Relaxed structures: Mo3Re2S7Te3

Sheets with different numbers of layers were taken from layered Mo3Re2S7Te3, stacked as in the bulk. Each sheet stands free in vacuum, and its atoms and in-plane lattice relaxed.

Mo3Re2S7Te3 (Cm), relaxed in rVV10:
{"group": "Cm", "cell": {"a": 13.225, "b": 3.272, "c": 15.248, "beta": 107.62}, "sites": [["Mo", "2a", 0.0846, 0.5, 0.1904], ["Mo", "2a", 0.3967, 0, 0.8103], ["Mo", "2a", 0.4839, 0.5, 0.9999], ["Re", "2a", 0.1888, 0, 0.3788], ["Re", "2a", 0.3108, 0.5, 0.6191], ["S", "2a", 0.0136, 0, 0.2768], ["S", "2a", 0.0395, 0, 0.8629], ["S", "2a", 0.1268, 0.5, 0.0459], ["S", "2a", 0.1448, 0.5, 0.4825], ["S", "2a", 0.2272, 0, 0.6869], ["S", "2a", 0.3099, 0.5, 0.8835], ["S", "2a", 0.4055, 0, 0.0794], ["Te", "2a", 0.2612, 0, 0.2325], ["Te", "2a", 0.3627, 0.5, 0.4531], ["Te", "2a", 0.4819, 0, 0.6638]]}

A sheet of Mo3Re2S7Te3 (Cm), 1 layer, relaxed in r2SCAN+D3(BJ):
15
Lattice="14.515 0.0009 0 -0.3565 3.1962 0 0 0 16.7234" pbc="T T F"
Te 3.568 0.398 6.522
Te 9.802 1.093 6.553
Te 6.567 2.35 6.694
S 12.387 3 7.125
S 0.648 1.69 7.151
Re 5.411 0.603 8.407
Re 8.69 2.587 8.438
Mo 11.59 1.293 8.616
Mo 2.555 1.903 8.567
Mo 14.145 3.196 8.715
S 6.539 2.347 9.667
S 9.598 1.07 9.984
S 3.761 0.419 10.05
S 0.791 1.706 10.222
S 12.258 2.985 10.206

A sheet of Mo3Re2S7Te3 (Cm), 1 layer, relaxed in rVV10:
15
Lattice="14.6776 -0.0032 0 -0.3614 3.2402 0 0 0 16.7234" pbc="T T F"
Te 3.614 0.403 6.475
Te 9.91 1.105 6.505
Te 6.63 2.38 6.651
S 0.664 1.714 7.137
S 12.526 3.037 7.103
Re 5.46 0.609 8.42
Re 8.785 2.62 8.437
Mo 11.718 1.307 8.617
Mo 2.596 1.93 8.576
Mo 14.306 3.236 8.72
S 6.61 2.377 9.696
S 9.704 1.082 10.008
S 3.799 0.424 10.093
S 0.802 1.73 10.248
S 12.393 3.022 10.23

A sheet of Mo3Re2S7Te3 (Cm), 2 layers, relaxed in r2SCAN+D3(BJ):
30
Lattice="14.4931 -0.0021 0 -0.3566 3.1972 0 0 0 23.2752" pbc="T T F"
Te 3.538 0.395 6.518
Te 9.754 1.088 6.503
Te 6.529 2.347 6.684
S 0.615 1.687 7.124
S 12.331 2.994 7.087
Re 5.379 0.6 8.404
Re 8.659 2.584 8.414
Mo 11.537 1.287 8.581
Mo 2.511 1.899 8.555
Mo 14.08 3.189 8.682
S 6.517 2.345 9.652
S 3.721 0.415 10.032
S 9.561 1.066 9.954
S 0.727 1.7 10.193
S 12.198 2.979 10.179
Te 2.56 1.904 13.139
Te 8.739 2.593 13.121
Te 5.881 0.656 13.275
S -0.001 0 13.706
S 11.698 1.305 13.664
Re 8.003 0.893 15.02
Re 4.386 2.108 15.018
Mo 1.89 0.211 15.162
Mo 10.548 2.795 15.163
Mo 13.456 1.501 15.262
S 5.873 0.655 16.272
S 8.571 2.574 16.556
S 2.733 1.923 16.656
S 0.103 0.011 16.784
S 11.571 1.291 16.75

A sheet of Mo3Re2S7Te3 (Cm), 2 layers, relaxed in rVV10:
30
Lattice="14.68 -0.0055 0 -0.3619 3.2451 0 0 0 23.2752" pbc="T T F"
Te 9.9 1.104 6.442
Te 3.615 0.403 6.461
Te 6.629 2.382 6.632
S 0.65 1.715 7.09
S 12.508 3.038 7.051
Re 5.465 0.61 8.404
Re 8.796 2.624 8.404
Mo 2.572 1.93 8.545
Mo 11.706 1.306 8.568
Mo 14.282 3.236 8.668
S 6.622 2.381 9.67
S 9.71 1.083 9.968
S 3.785 0.422 10.053
S 0.754 1.727 10.2
S 12.377 3.023 10.19
Te 2.572 1.93 13.121
Te 8.829 2.627 13.086
Te 5.927 0.661 13.248
S 11.83 1.319 13.652
S 14.3 3.238 13.705
Re 8.085 0.902 15.032
Re 4.412 2.135 15.047
Mo 1.897 0.212 15.189
Mo 10.662 2.832 15.173
Mo 13.609 1.518 15.281
S 5.928 0.661 16.316
S 8.662 2.609 16.59
S 2.742 1.949 16.711
S 0.078 0.009 16.826
S 11.696 1.304 16.784
